Relaxed structures from a DFT study of interstitial Ti in HfO2 (P21/c)

They can include metastable forms and reference structures, such as a clean host or a free molecule. Learned potentials proposed many of the starting structures, and made any amorphous part.

A periodic cell (Hf48O96Ti), relaxed in r2SCAN:
145
Lattice="-4.249 10.3634 -5.2171 -4.249 -10.3634 -5.2171 -6.8419 0 10.4537" pbc="T T T"
Hf -7.761 0.234 -8.784
O -8.747 -1.343 -7.697
O -6.851 -4.299 -7.04
O -6.9 0.862 -6.967
Hf -10.298 -0.215 -6.714
Hf -8.036 -2.814 -6.309
Hf -8.05 2.4 -6.283
O -6.332 -1.725 -6.01
O -6.315 3.469 -6.028
O -4.582 -9.072 -5.299
O -4.495 -3.915 -5.338
O -9.603 1.251 -5.313
O -4.495 1.252 -5.337
O -4.49 6.442 -5.341
O -9.118 -1.255 -5.135
O -7.302 -3.462 -4.411
O -7.283 1.748 -4.402
O -7.289 6.913 -4.399
Hf -10.664 -2.414 -4.168
Hf -5.593 -7.54 -4.132
Hf -5.573 -2.385 -4.134
Hf -5.558 2.818 -4.134
Hf -5.58 7.995 -4.134
Hf -8.47 -4.984 -3.699
Hf -3.356 -4.952 -3.693
Hf -8.417 0.212 -3.734
Hf -3.353 0.212 -3.69
Hf -8.468 5.4 -3.688
Hf -3.333 5.412 -3.709
O -11.828 -0.89 -3.456
O -6.752 -6.044 -3.414
O -6.707 -0.847 -3.44
O -6.747 4.316 -3.421
O -5.025 -8.964 -2.656
O -10.045 -3.886 -2.736
O -4.924 -3.842 -2.722
O -9.985 1.336 -2.744
O -4.917 1.338 -2.726
O -4.916 6.515 -2.737
O -9.439 -1.418 -2.593
O -4.425 -6.494 -2.494
O -4.421 -1.336 -2.492
O -9.555 3.839 -2.487
O -4.437 3.851 -2.496
O -7.715 -4.355 -1.815
O -2.611 -4.297 -1.797
O -7.738 0.833 -1.796
O -12.752 0.878 -1.794
O -2.608 0.874 -1.802
O -7.729 6.042 -1.802
Hf -10.926 -0.242 -1.68
Hf -6.002 -5.402 -1.522
Hf -6.003 -0.224 -1.522
Hf -6.013 4.954 -1.535
Hf -8.87 -2.844 -1.104
Hf -3.784 -2.8 -1.078
Hf -8.907 2.362 -1.073
Hf -3.791 2.375 -1.083
Hf -8.917 7.547 -1.087
O -7.182 -6.917 -0.801
O -7.125 -1.774 -0.839
O -12.269 -1.721 -0.836
O -2.05 -1.717 -0.801
O -7.198 3.439 -0.82
O -2.09 3.483 -0.808
O -7.191 8.615 -0.822
O -10.452 -3.955 -0.114
O -5.336 -3.936 -0.113
O -10.602 1.248 -0.1
O -5.373 1.249 -0.118
O -10.479 6.443 -0.107
O -5.352 6.428 -0.132
O -9.806 -1.32 0.022
O -9.984 -6.458 0.131
O -4.872 -6.442 0.122
O -4.86 -1.255 0.122
Ti -12.621 0.055 0.117
O -9.977 3.94 0.114
O -4.901 3.916 0.115
O -8.153 -8.653 0.818
O -13.239 -3.47 0.78
O -8.13 -3.502 0.797
O -8.216 1.709 0.797
O -3.077 1.743 0.817
O -8.152 6.884 0.796
O -13.34 1.844 0.934
Hf -6.441 -7.554 1.085
Hf -11.482 -2.368 1.055
Hf -6.446 -2.377 1.082
Hf -6.47 2.785 1.082
Hf -11.542 2.856 1.118
Hf -9.329 -4.973 1.534
Hf -9.401 0.167 1.505
Hf -4.234 0.219 1.523
Hf -9.327 5.402 1.524
O -7.619 -6.069 1.821
O -7.636 -0.889 1.799
O -2.501 -0.842 1.793
O -7.627 4.29 1.807
O -12.712 4.372 1.819
O -12.862 -0.959 1.882
O -5.788 -3.853 2.495
O -10.876 -3.849 2.513
O -10.964 1.316 2.497
O -5.817 1.329 2.493
O -10.895 6.521 2.506
O -10.425 -6.53 2.738
O -10.427 -1.328 2.722
O -5.317 -1.339 2.728
O -10.415 3.84 2.737
O -5.311 3.828 2.727
O -10.393 9.034 2.74
O -8.581 -4.314 3.426
O -3.519 0.848 3.435
O -8.618 0.861 3.401
O -8.579 6.048 3.408
Hf -11.984 -5.392 3.7
Hf -6.875 -5.405 3.703
Hf -12.006 -0.226 3.729
Hf -6.893 -0.217 3.681
Hf -6.87 4.948 3.699
Hf -11.991 4.97 3.712
Hf -9.765 -2.812 4.138
Hf -9.765 2.361 4.14
Hf -4.665 2.37 4.142
Hf -9.776 7.524 4.133
Hf -9.801 -7.973 4.184
O -8.062 -6.9 4.441
O -8.052 -1.716 4.424
O -8.046 3.446 4.424
O -6.224 1.244 5.118
O -10.862 -6.416 5.342
O -10.854 -1.255 5.342
O -5.733 -1.257 5.342
O -10.84 3.93 5.347
O -10.798 9.118 5.343
O -9.032 -3.442 6.037
O -9.02 1.711 6.032
Hf -7.306 -2.368 6.311
Hf -7.302 2.795 6.319
Hf -5.071 0.201 6.745
O -8.468 -0.865 7.045
O -8.473 4.306 7.03
O -6.626 1.316 7.747
Hf -7.723 -0.202 8.936

A periodic cell (Hf48O96Ti, charge -2), relaxed in r2SCAN:
145
Lattice="-4.249 10.3634 -5.2171 -4.249 -10.3634 -5.2171 -6.8419 0 10.4537" pbc="T T T"
Hf -7.754 0.219 -8.899
O -8.767 -1.359 -7.699
O -6.842 -4.294 -7.041
O -6.924 0.842 -6.982
Hf -10.273 -0.198 -6.734
Hf -8.032 -2.807 -6.327
Hf -8.035 2.388 -6.316
O -6.329 -1.726 -6.013
O -6.302 3.477 -6.044
O -4.484 1.272 -5.362
O -4.669 -9.048 -5.293
O -4.494 -3.902 -5.337
O -9.593 1.259 -5.326
O -4.483 6.444 -5.333
O -9.111 -1.243 -5.153
O -4.138 9.046 -5.081
O -7.302 -3.454 -4.415
O -7.267 1.752 -4.427
O -7.323 6.899 -4.407
Hf -10.642 -2.404 -4.178
Hf -5.571 -7.542 -4.127
Hf -5.57 -2.374 -4.139
Hf -5.551 2.827 -4.145
Hf -5.623 7.982 -4.115
Hf -8.46 -4.981 -3.699
Hf -3.356 -4.939 -3.694
Hf -8.414 0.222 -3.75
Hf -3.342 0.221 -3.688
Hf -8.483 5.395 -3.69
Hf -3.318 5.435 -3.713
O -11.823 -0.903 -3.457
O -6.698 -0.833 -3.454
O -6.75 -6.041 -3.413
O -6.75 4.317 -3.425
O -9.952 1.357 -2.772
O -5.04 -8.964 -2.66
O -10.044 -3.887 -2.745
O -4.931 -3.836 -2.725
O -4.909 1.344 -2.742
O -4.915 6.499 -2.737
O -9.398 -1.425 -2.627
O -4.414 -6.482 -2.497
O -4.428 -1.328 -2.496
O -9.552 3.856 -2.493
O -4.44 3.85 -2.495
O -7.709 -4.357 -1.822
O -2.621 -4.291 -1.786
O -12.664 0.907 -1.772
O -7.712 0.854 -1.821
O -2.607 0.887 -1.804
O -7.724 6.057 -1.808
Hf -10.903 -0.233 -1.691
Hf -6 -5.403 -1.525
Hf -6.005 -0.22 -1.529
Hf -6.007 4.959 -1.539
Hf -8.884 -2.843 -1.117
Hf -3.802 -2.793 -1.08
Hf -8.903 2.363 -1.068
Hf -3.781 2.381 -1.082
Hf -8.91 7.568 -1.088
O -7.106 -1.784 -0.854
O -7.184 -6.909 -0.799
O -2.117 -1.707 -0.807
O -12.281 -1.609 -0.764
O -7.186 3.459 -0.815
O -2.097 3.501 -0.807
O -7.183 8.631 -0.824
O -10.452 -3.954 -0.109
O -5.358 -3.947 -0.112
O -10.524 1.315 -0.137
O -5.374 1.257 -0.125
O -5.345 6.439 -0.142
O -9.71 -1.323 -0.011
O -9.98 -6.453 0.137
O -4.87 -6.445 0.116
O -4.869 -1.247 0.132
O -4.896 3.931 0.117
O -9.943 4.005 0.104
Ti -12.333 0.288 0.32
O -8.143 -8.651 0.815
O -8.128 -3.511 0.791
O -13.234 -3.441 0.8
O -8.187 1.715 0.791
O -3.092 1.762 0.824
O -8.136 6.892 0.785
Hf -11.449 -2.296 1.049
O -13.395 1.958 1.005
Hf -6.435 -7.547 1.085
Hf -6.46 -2.369 1.079
Hf -6.477 2.8 1.08
Hf -11.547 2.926 1.091
Hf -9.333 -4.97 1.543
Hf -9.439 0.159 1.471
Hf -4.237 0.234 1.524
Hf -9.323 5.442 1.537
O -7.614 -6.061 1.824
O -7.641 -0.903 1.815
O -2.526 -0.838 1.798
O -7.634 4.304 1.823
O -12.689 4.448 1.819
O -12.881 -0.959 1.883
O -11.034 1.301 2.418
O -10.862 -3.849 2.52
O -5.784 -3.838 2.498
O -5.821 1.34 2.493
O -10.882 6.55 2.518
O -10.422 -6.542 2.743
O -5.323 -1.324 2.737
O -5.312 3.836 2.735
O -10.404 3.851 2.745
O -10.408 -1.33 2.751
O -10.371 9.052 2.751
O -8.564 -4.286 3.425
O -8.633 0.887 3.388
O -3.521 0.858 3.435
O -8.561 6.103 3.419
Hf -11.964 -5.399 3.702
Hf -6.864 -5.389 3.702
Hf -12.029 -0.216 3.705
Hf -6.91 -0.204 3.677
Hf -11.982 5.002 3.719
Hf -6.872 4.966 3.706
Hf -9.768 -2.802 4.142
Hf -9.755 2.376 4.138
Hf -4.665 2.372 4.145
Hf -9.772 -8.051 4.234
Hf -9.744 7.604 4.187
O -8.051 -6.869 4.441
O -8.056 -1.691 4.441
O -8.049 3.47 4.442
O -6.23 -3.883 5.113
O -6.225 1.259 5.122
O -10.864 -6.395 5.342
O -10.861 -1.239 5.347
O -5.724 -1.239 5.355
O -10.833 3.94 5.352
O -9.033 -3.417 6.046
O -9.01 1.718 6.032
Hf -7.298 -2.348 6.326
Hf -7.282 2.798 6.339
Hf -5.048 0.206 6.777
O -8.471 4.306 7.034
O -8.461 -0.854 7.06
O -6.61 1.307 7.759
Hf -7.704 -0.206 8.967

A periodic cell (Hf48O96Ti, charge -1, atomic moments summing to 0.8 μB), relaxed in r2SCAN:
145
Lattice="-4.249 10.3634 -5.2171 -4.249 -10.3634 -5.2171 -6.8419 0 10.4537" pbc="T T T"
Hf -7.732 0.206 -8.85
O -8.747 -1.353 -7.703
O -6.835 -4.298 -7.045
O -6.902 0.841 -6.986
Hf -10.272 -0.204 -6.737
Hf -8.025 -2.811 -6.324
Hf -8.024 2.389 -6.318
O -6.292 3.47 -6.053
O -6.323 -1.729 -6.005
O -4.477 1.264 -5.366
O -4.55 -9.079 -5.335
O -4.483 -3.91 -5.34
O -9.585 1.256 -5.336
O -4.47 6.449 -5.348
O -9.105 -1.249 -5.151
O -7.292 -3.465 -4.418
O -7.262 1.75 -4.429
O -7.3 6.901 -4.417
Hf -5.562 -7.551 -4.15
Hf -10.643 -2.405 -4.178
Hf -5.543 2.825 -4.152
Hf -5.563 -2.381 -4.139
Hf -5.598 7.987 -4.134
Hf -8.405 0.22 -3.753
Hf -8.452 -4.99 -3.707
Hf -3.344 -4.944 -3.7
Hf -3.342 0.219 -3.704
Hf -8.465 5.394 -3.702
Hf -3.313 5.427 -3.72
O -6.697 -0.842 -3.454
O -6.733 -6.059 -3.43
O -11.829 -0.904 -3.442
O -6.736 4.317 -3.435
O -9.969 1.341 -2.772
O -5.015 -8.974 -2.683
O -10.028 -3.885 -2.749
O -4.918 -3.844 -2.729
O -4.903 1.343 -2.747
O -4.904 6.508 -2.747
O -9.418 -1.417 -2.619
O -4.404 -6.497 -2.515
O -4.42 -1.333 -2.502
O -9.537 3.846 -2.508
O -4.425 3.851 -2.506
O -7.696 -4.369 -1.829
O -2.609 -4.298 -1.797
O -7.708 0.851 -1.828
O -2.603 0.879 -1.815
O -7.714 6.053 -1.816
Hf -10.905 -0.238 -1.679
O -12.742 0.874 -1.722
Hf -5.986 -5.414 -1.537
Hf -5.995 -0.221 -1.535
Hf -5.998 4.958 -1.547
Hf -8.86 -2.847 -1.125
Hf -3.797 -2.803 -1.088
Hf -8.893 2.361 -1.077
Hf -3.778 2.381 -1.093
Hf -8.898 7.564 -1.096
O -7.097 -1.785 -0.862
O -7.173 -6.92 -0.808
O -2.094 -1.715 -0.818
O -7.175 3.453 -0.824
O -2.072 3.481 -0.823
O -7.176 8.632 -0.823
O -12.282 -1.6 -0.745
O -10.436 -3.954 -0.121
O -5.341 -3.949 -0.121
O -10.523 1.305 -0.147
O -5.357 1.255 -0.129
O -5.338 6.433 -0.145
O -9.724 -1.336 -0.022
O -9.973 -6.456 0.126
O -4.856 -6.448 0.103
O -4.856 -1.251 0.123
O -4.879 3.92 0.107
O -9.94 3.991 0.09
Ti -12.327 0.237 0.351
O -8.143 -8.656 0.827
O -13.218 -3.461 0.783
O -8.114 -3.51 0.781
O -8.185 1.713 0.785
O -3.055 1.738 0.801
O -8.131 6.891 0.779
O -13.374 1.93 0.95
Hf -6.425 -7.553 1.074
Hf -6.445 -2.371 1.073
Hf -11.437 -2.322 1.06
Hf -6.468 2.793 1.073
Hf -11.534 2.909 1.08
Hf -9.314 -4.968 1.526
Hf -9.428 0.152 1.465
Hf -4.224 0.227 1.517
Hf -9.313 5.43 1.523
O -7.6 -6.062 1.808
O -7.631 -0.905 1.801
O -2.508 -0.847 1.79
O -7.62 4.304 1.81
O -12.682 4.428 1.805
O -12.866 -0.999 1.908
O -11.023 1.292 2.415
O -10.851 -3.856 2.516
O -5.772 -3.844 2.488
O -5.807 1.334 2.485
O -10.87 6.542 2.509
O -10.402 -6.529 2.735
O -5.311 -1.327 2.729
O -10.396 3.844 2.728
O -5.301 3.83 2.725
O -10.391 -1.34 2.752
O -10.385 9.049 2.754
O -8.551 -4.295 3.415
O -8.628 0.876 3.38
O -3.507 0.857 3.425
O -8.547 6.101 3.405
Hf -11.963 -5.388 3.692
Hf -6.844 -5.386 3.685
Hf -12.005 -0.235 3.715
Hf -6.901 -0.208 3.667
Hf -11.974 4.993 3.704
Hf -6.858 4.961 3.695
Hf -9.75 -2.811 4.139
Hf -9.75 2.369 4.123
Hf -4.657 2.368 4.14
Hf -9.767 -7.975 4.172
Hf -9.736 7.576 4.172
O -8.039 -6.876 4.416
O -8.041 -1.703 4.43
O -8.042 3.463 4.422
O -6.218 -3.891 5.104
O -6.219 1.252 5.11
O -10.847 -6.406 5.328
O -10.851 -1.247 5.342
O -10.826 3.94 5.338
O -5.718 -1.242 5.351
O -10.923 9.079 5.352
O -9.021 -3.424 6.041
O -9.008 1.718 6.02
Hf -7.289 -2.357 6.314
Hf -7.286 2.797 6.314
Hf -5.057 0.201 6.768
O -8.458 -0.855 7.04
O -8.457 4.308 7.026
O -6.608 1.325 7.74
Hf -7.731 -0.218 8.942

A periodic cell (Hf48O96Ti, charge +1, atomic moments summing to 0.8 μB), relaxed in r2SCAN:
145
Lattice="-4.249 10.3634 -5.2171 -4.249 -10.3634 -5.2171 -6.8419 0 10.4537" pbc="T T T"
Hf -7.777 0.235 -8.752
O -8.732 -1.339 -7.691
O -6.858 -4.3 -7.029
O -6.894 0.865 -6.966
Hf -10.304 -0.215 -6.702
Hf -8.038 -2.811 -6.293
Hf -8.051 2.409 -6.272
O -6.321 -1.724 -6.025
O -6.316 3.469 -6.021
O -4.546 -9.076 -5.3
O -4.491 -3.916 -5.336
O -9.604 1.254 -5.307
O -4.495 1.255 -5.328
O -4.487 6.444 -5.331
O -9.12 -1.253 -5.12
O -7.297 -3.455 -4.406
O -7.285 1.751 -4.394
O -7.284 6.92 -4.394
Hf -10.67 -2.412 -4.158
Hf -5.599 -7.535 -4.123
Hf -5.569 -2.38 -4.132
Hf -5.561 2.82 -4.126
Hf -5.577 7.993 -4.131
Hf -8.473 -4.973 -3.69
Hf -3.355 -4.949 -3.685
Hf -8.418 0.216 -3.726
Hf -3.352 0.216 -3.684
Hf -8.464 5.404 -3.681
Hf -3.35 5.404 -3.697
O -11.83 -0.871 -3.457
O -6.753 -6.035 -3.407
O -6.71 -0.847 -3.433
O -6.745 4.321 -3.415
O -5.025 -8.961 -2.652
O -10.047 -3.874 -2.719
O -4.921 -3.837 -2.717
O -9.994 1.339 -2.732
O -4.918 1.341 -2.718
O -4.92 6.521 -2.725
O -9.445 -1.405 -2.562
O -4.429 -6.491 -2.489
O -4.42 -1.333 -2.487
O -9.555 3.841 -2.482
O -4.435 3.854 -2.489
O -7.722 -4.334 -1.8
O -2.606 -4.295 -1.796
O -7.741 0.84 -1.789
O -12.798 0.881 -1.79
O -2.607 0.876 -1.796
O -7.731 6.042 -1.793
Hf -10.938 -0.236 -1.683
Hf -6.002 -5.393 -1.517
Hf -6.001 -0.218 -1.518
Hf -6.013 4.959 -1.526
Hf -8.874 -2.831 -1.085
Hf -3.776 -2.795 -1.075
Hf -8.901 2.373 -1.072
Hf -3.794 2.377 -1.078
Hf -8.914 7.544 -1.081
O -7.181 -6.908 -0.798
O -12.261 -1.762 -0.848
O -7.154 -1.745 -0.813
O -2.031 -1.716 -0.794
O -7.195 3.441 -0.814
O -2.085 3.478 -0.801
O -7.189 8.614 -0.815
O -10.46 -3.944 -0.101
O -5.336 -3.924 -0.11
O -10.593 1.222 -0.086
O -5.369 1.252 -0.11
O -10.476 6.436 -0.101
O -5.355 6.431 -0.118
Ti -12.732 0.017 0.039
O -9.986 -6.447 0.132
O -4.871 -6.433 0.126
O -9.916 -1.291 0.085
O -4.86 -1.252 0.122
O -9.987 3.923 0.123
O -4.894 3.922 0.121
O -8.156 -8.642 0.826
O -13.246 -3.466 0.803
O -8.141 -3.48 0.811
O -8.205 1.715 0.804
O -3.07 1.742 0.822
O -8.156 6.892 0.81
O -13.316 1.791 0.9
Hf -6.438 -7.551 1.085
Hf -11.491 -2.444 1.087
Hf -6.433 -2.377 1.089
Hf -11.538 2.845 1.124
Hf -6.455 2.794 1.087
Hf -9.315 -4.976 1.536
Hf -9.347 0.189 1.535
Hf -4.227 0.219 1.53
Hf -9.328 5.398 1.53
O -7.615 -6.062 1.822
O -12.783 -0.906 1.839
O -7.62 -0.876 1.807
O -2.49 -0.84 1.799
O -12.722 4.345 1.824
O -7.623 4.295 1.808
O -10.887 -3.858 2.513
O -5.791 -3.854 2.501
O -10.931 1.324 2.513
O -5.809 1.333 2.498
O -10.899 6.52 2.509
O -10.428 -6.507 2.738
O -10.433 -1.338 2.721
O -5.31 -1.34 2.73
O -10.417 3.844 2.74
O -5.307 3.834 2.729
O -10.393 9.037 2.737
O -8.589 -4.316 3.431
O -3.517 0.85 3.443
O -8.605 0.859 3.42
O -8.589 6.034 3.421
Hf -12.001 -5.388 3.712
Hf -6.874 -5.403 3.709
Hf -11.988 -0.214 3.737
Hf -6.875 -0.216 3.696
Hf -6.871 4.95 3.696
Hf -11.99 4.969 3.717
Hf -9.765 2.367 4.149
Hf -4.66 2.378 4.145
Hf -9.781 7.523 4.127
Hf -9.824 -7.92 4.161
Hf -9.757 -2.806 4.15
O -8.067 -6.902 4.439
O -8.045 -1.719 4.426
O -8.044 3.447 4.423
O -6.221 1.249 5.121
O -10.857 -6.42 5.347
O -5.732 -1.255 5.342
O -10.848 -1.25 5.345
O -10.842 3.93 5.35
O -10.751 9.138 5.342
O -9.027 -3.444 6.043
O -9.024 1.719 6.039
Hf -7.305 -2.368 6.316
Hf -7.312 2.805 6.315
Hf -5.083 0.21 6.734
O -8.465 -0.858 7.045
O -8.478 4.315 7.036
O -6.633 1.339 7.743
Hf -7.726 -0.195 8.932

A periodic cell (Hf48O96Ti, charge +3, atomic moments summing to 0.9 μB), relaxed in r2SCAN:
145
Lattice="-4.249 10.3634 -5.2171 -4.249 -10.3634 -5.2171 -6.8419 0 10.4537" pbc="T T T"
Hf -7.872 0.259 -8.737
O -8.72 -1.315 -7.701
O -6.862 -4.293 -7.035
O -6.906 0.863 -7.01
Hf -10.334 -0.218 -6.682
Hf -8.029 -2.801 -6.292
Hf -8.043 2.428 -6.267
O -6.313 -1.713 -6.064
O -6.311 3.471 -6.026
O -4.54 -9.064 -5.291
O -4.495 -3.919 -5.335
O -9.596 1.254 -5.304
O -4.499 1.26 -5.33
O -4.47 6.479 -5.334
O -9.127 -1.256 -5.128
O -7.298 -3.448 -4.413
O -7.273 1.755 -4.406
O -7.288 6.926 -4.387
Hf -10.674 -2.445 -4.179
Hf -5.633 -7.523 -4.139
Hf -5.559 -2.384 -4.143
Hf -5.549 2.83 -4.128
Hf -5.6 7.983 -4.13
Hf -8.382 0.216 -3.758
Hf -8.477 -4.976 -3.694
Hf -3.365 -4.949 -3.681
Hf -3.354 0.218 -3.686
Hf -8.466 5.395 -3.684
Hf -3.35 5.413 -3.7
O -6.693 -0.843 -3.453
O -6.756 -6.027 -3.412
O -11.82 -0.881 -3.423
O -6.742 4.325 -3.421
O -5.044 -8.965 -2.654
O -10.043 -3.876 -2.713
O -4.923 -3.838 -2.717
O -10.01 1.312 -2.72
O -4.921 1.346 -2.716
O -4.922 6.532 -2.723
O -9.414 -1.424 -2.576
O -4.433 -6.501 -2.502
O -4.417 -1.334 -2.49
O -9.555 3.83 -2.492
O -4.43 3.863 -2.497
O -7.722 -4.352 -1.797
O -2.607 -4.296 -1.797
O -7.754 0.823 -1.802
O -2.608 0.88 -1.797
O -7.734 6.032 -1.793
Hf -10.832 -0.294 -1.738
O -12.899 0.798 -1.698
Hf -5.997 -5.398 -1.517
Hf -5.996 -0.222 -1.522
Hf -6.005 4.97 -1.536
Hf -8.839 -2.856 -1.07
Hf -3.778 -2.793 -1.081
Hf -8.862 2.394 -1.092
Hf -3.808 2.376 -1.085
Hf -8.926 7.528 -1.085
O -7.182 -6.921 -0.794
O -7.146 -1.752 -0.815
O -12.255 -1.672 -0.811
O -2.009 -1.72 -0.79
O -7.187 3.429 -0.833
O -2.093 3.481 -0.806
O -7.201 8.604 -0.811
O -10.462 -3.944 -0.095
O -5.331 -3.925 -0.109
O -10.736 1.102 -0.052
O -5.384 1.249 -0.112
O -10.475 6.407 -0.097
O -5.353 6.432 -0.118
Ti -12.65 0.071 0.043
O -9.985 -6.449 0.125
O -4.871 -6.438 0.118
O -9.929 -1.305 0.076
O -4.854 -1.254 0.121
O -10.005 3.876 0.122
O -4.907 3.918 0.118
O -8.136 -3.489 0.814
O -13.236 -3.439 0.806
O -8.255 1.715 0.783
O -3.083 1.743 0.82
O -8.159 6.883 0.806
O -8.162 -8.661 0.859
O -13.327 1.724 0.866
Hf -6.446 -7.564 1.077
Hf -11.462 -2.509 1.103
Hf -6.42 -2.384 1.093
Hf -6.454 2.786 1.091
Hf -11.543 2.859 1.141
Hf -9.303 -4.995 1.538
Hf -4.235 0.216 1.529
Hf -9.33 5.392 1.534
Hf -9.332 0.174 1.558
O -12.697 -0.819 1.734
O -7.616 -6.076 1.824
O -7.622 -0.886 1.808
O -2.482 -0.831 1.805
O -12.739 4.32 1.826
O -7.63 4.287 1.804
O -10.881 -3.874 2.518
O -5.796 -3.867 2.504
O -10.925 1.341 2.524
O -5.82 1.327 2.496
O -10.897 6.517 2.513
O -10.439 -6.495 2.727
O -10.453 -1.357 2.718
O -5.31 -1.35 2.727
O -5.311 3.827 2.723
O -10.42 3.855 2.735
O -10.399 9.027 2.731
O -8.589 -4.331 3.433
O -8.608 0.848 3.422
O -8.573 6.067 3.415
O -3.534 0.841 3.456
Hf -12.019 -5.376 3.707
Hf -6.88 -5.417 3.705
Hf -11.973 -0.191 3.74
Hf -6.871 -0.226 3.7
Hf -6.869 4.947 3.687
Hf -11.99 4.981 3.716
Hf -9.862 -7.865 4.139
Hf -9.764 2.374 4.147
Hf -9.776 7.532 4.121
Hf -9.75 -2.816 4.161
Hf -4.67 2.377 4.152
O -8.081 -6.929 4.436
O -8.043 -1.731 4.426
O -8.047 3.449 4.414
O -6.226 1.239 5.125
O -10.861 -6.423 5.337
O -5.731 -1.267 5.344
O -10.845 -1.245 5.337
O -10.844 3.95 5.342
O -10.698 9.214 5.335
O -9.029 -3.45 6.047
O -9.03 1.726 6.035
Hf -7.311 -2.377 6.319
Hf -7.323 2.812 6.301
Hf -5.107 0.189 6.728
O -8.462 -0.854 7.043
O -8.482 4.327 7.028
O -6.626 1.355 7.739
Hf -7.735 -0.189 8.92

A periodic cell (Hf48O96Ti), relaxed in r2SCAN:
145
Lattice="-4.249 10.3634 -5.2171 -4.249 -10.3634 -5.2171 -6.8419 0 10.4537" pbc="T T T"
Hf -7.599 0.224 -8.898
O -8.693 -1.337 -7.697
O -6.867 -4.345 -7.006
O -6.863 0.862 -7.013
Hf -10.271 -0.229 -6.725
Hf -8.038 -2.817 -6.294
Hf -8.051 2.364 -6.3
O -6.328 -1.74 -6.036
O -6.325 3.431 -6.036
O -4.461 -9.105 -5.33
O -4.506 -3.93 -5.334
O -9.613 1.253 -5.324
O -4.488 1.253 -5.342
O -4.492 6.434 -5.302
O -9.117 -1.256 -5.094
O -7.334 -3.468 -4.416
O -7.292 1.708 -4.411
O -7.282 6.902 -4.414
Hf -5.556 2.775 -4.156
Hf -5.572 -7.559 -4.132
Hf -5.59 -2.389 -4.136
Hf -10.675 -2.338 -4.1
Hf -5.574 7.994 -4.126
Hf -8.498 -4.996 -3.698
Hf -3.362 -4.96 -3.692
Hf -8.462 0.215 -3.691
Hf -3.359 0.21 -3.694
Hf -8.449 5.397 -3.701
Hf -3.31 5.395 -3.722
O -6.712 4.308 -3.465
O -6.756 -6.059 -3.415
O -6.755 -0.889 -3.415
O -11.861 -0.842 -3.39
O -4.923 -9.034 -2.72
O -10.07 -3.856 -2.711
O -4.945 -3.849 -2.722
O -10.036 1.34 -2.714
O -4.934 1.304 -2.726
O -4.867 6.523 -2.735
O -4.333 3.772 -2.572
O -4.445 -6.521 -2.489
O -9.553 -1.34 -2.481
O -4.442 -1.346 -2.491
O -9.512 3.858 -2.484
O -7.739 -4.318 -1.808
O -2.654 -4.335 -1.777
O -7.732 0.83 -1.801
O -2.605 0.848 -1.806
O -12.83 0.889 -1.781
O -7.609 6.107 -1.843
Hf -5.839 4.943 -1.661
Hf -6.014 -5.397 -1.528
Hf -11.125 -0.217 -1.502
Hf -6.006 -0.232 -1.519
Hf -8.898 -2.817 -1.071
Hf -3.792 -2.803 -1.078
Hf -8.912 2.335 -1.097
Hf -3.764 2.35 -1.089
Hf -8.953 7.557 -1.025
O -7.126 3.377 -0.894
O -7.186 -6.895 -0.795
O -12.297 -1.707 -0.78
O -7.175 -1.739 -0.794
O -2.061 -1.726 -0.802
O -2.025 3.425 -0.823
O -12.246 3.468 -0.777
O -7.206 8.647 -0.763
O -10.471 -3.927 -0.098
O -5.352 -3.932 -0.099
O -5.339 1.23 -0.107
O -10.472 1.252 -0.098
O -5.459 6.418 -0.094
Ti -7.703 5.17 -0.005
O -9.985 -6.431 0.122
O -4.867 -6.437 0.12
O -9.974 -1.256 0.13
O -4.867 -1.271 0.127
O -9.862 3.945 0.115
O -4.739 3.877 0.064
O -8.162 -8.626 0.815
O -8.152 -3.469 0.818
O -13.263 -3.433 0.844
O -13.257 1.741 0.843
O -8.135 1.717 0.789
O -3.018 1.69 0.806
O -8.204 6.962 0.903
Hf -6.391 2.803 1.047
Hf -6.44 -7.546 1.094
Hf -11.536 -2.365 1.107
Hf -6.437 -2.378 1.104
Hf -11.547 2.816 1.098
Hf -9.32 0.227 1.532
Hf -4.219 0.21 1.537
Hf -9.322 -4.967 1.552
Hf -9.508 5.42 1.692
O -7.597 -6.046 1.832
O -12.724 -0.863 1.821
O -7.615 -0.87 1.812
O -2.508 -0.885 1.825
O -12.718 4.346 1.813
O -7.723 4.268 1.858
O -5.77 -3.863 2.528
O -10.891 -3.843 2.513
O -10.896 1.338 2.504
O -5.772 1.344 2.505
O -11.009 6.593 2.602
O -10.392 -6.514 2.746
O -10.415 -1.33 2.743
O -5.32 -1.342 2.732
O -5.322 3.865 2.71
O -10.472 3.841 2.76
O -10.405 9.061 2.752
O -8.579 -4.303 3.439
O -8.582 0.885 3.416
O -3.477 0.871 3.428
O -8.627 6.06 3.488
Hf -11.974 -5.404 3.716
Hf -6.832 -5.362 3.722
Hf -11.987 -0.224 3.706
Hf -6.871 -0.21 3.703
Hf -12.031 4.968 3.749
Hf -6.888 4.969 3.721
Hf -4.653 2.38 4.135
Hf -9.743 -7.973 4.158
Hf -9.764 -2.805 4.156
Hf -9.764 2.369 4.151
Hf -9.785 7.591 4.184
O -8.072 -1.687 4.436
O -8.055 3.464 4.434
O -6.222 1.272 5.112
O -6.365 -3.874 5.187
O -5.751 -1.23 5.349
O -10.848 3.929 5.328
O -10.831 -6.434 5.357
O -10.874 -1.256 5.353
O -10.85 9.112 5.368
O -9.026 1.727 6.042
O -9.068 -3.421 6.067
Hf -7.328 -2.347 6.333
Hf -7.296 2.804 6.317
Hf -5.084 0.232 6.759
O -8.485 -0.843 7.049
O -8.436 4.333 7.02
O -6.646 1.348 7.731
Hf -7.731 -0.207 8.935
